Computed properties of Ba2PSbSe6 (Fm-3m)

This crystal was modelled from Ba2BiSbS6 (Fm-3m; itself made from Ba2BiSbO6 by substitution) by replacing Bi by Sc, then replacing Sc by P, then replacing S by Se.

Structure relaxed by LDA in the program VASP. Relaxed separately: the machine-learned potential MACE-MPA-0.

Computing times, on virtual CPUs of a shared server
Method | k-points | One run
LDA (VASP) | 6×6×6 | 4 min on 1 CPU
MACE-MPA-0 | n/a | 1.6 s on 1 CPU
One run is the wall time to compute the 10-atom cell from scratch, at fixed geometry with those k-points, plus any analysis of its bands, orbitals and charges, which differs between methods.

A machine-learned potential finds that this structure, once disturbed, distorts and gains at least 175 meV per atom. The density of states is a broadened average over interpolated bands, and can be 20% or more from the value at the Fermi level itself. The formation energy's elemental references include orthorhombic P.

Cubic, Fm-3m (No. 225), with a = 10.187 Å
Se 24e (0, 0, 0.2618)
Sb 4a (0, 0, 0)
Ba 8c (1/4, 1/4, 1/4)
P 4b (0, 0, 1/2)

Method | Formation energy (eV/atom) | Volume per atom (Å³) | Density of states at E_F (states/eV per atom)
LDA | −0.790 | 26.43 | 0.66
MACE-MPA-0 | −0.779 | 28.41 | n/a

It has no band gap in LDA, and the states at the Fermi level are mainly Se p.

At 0 K, MACE-MPA-0 finds it unstable, with imaginary vibration at the zone centre (down to 150i cm⁻¹).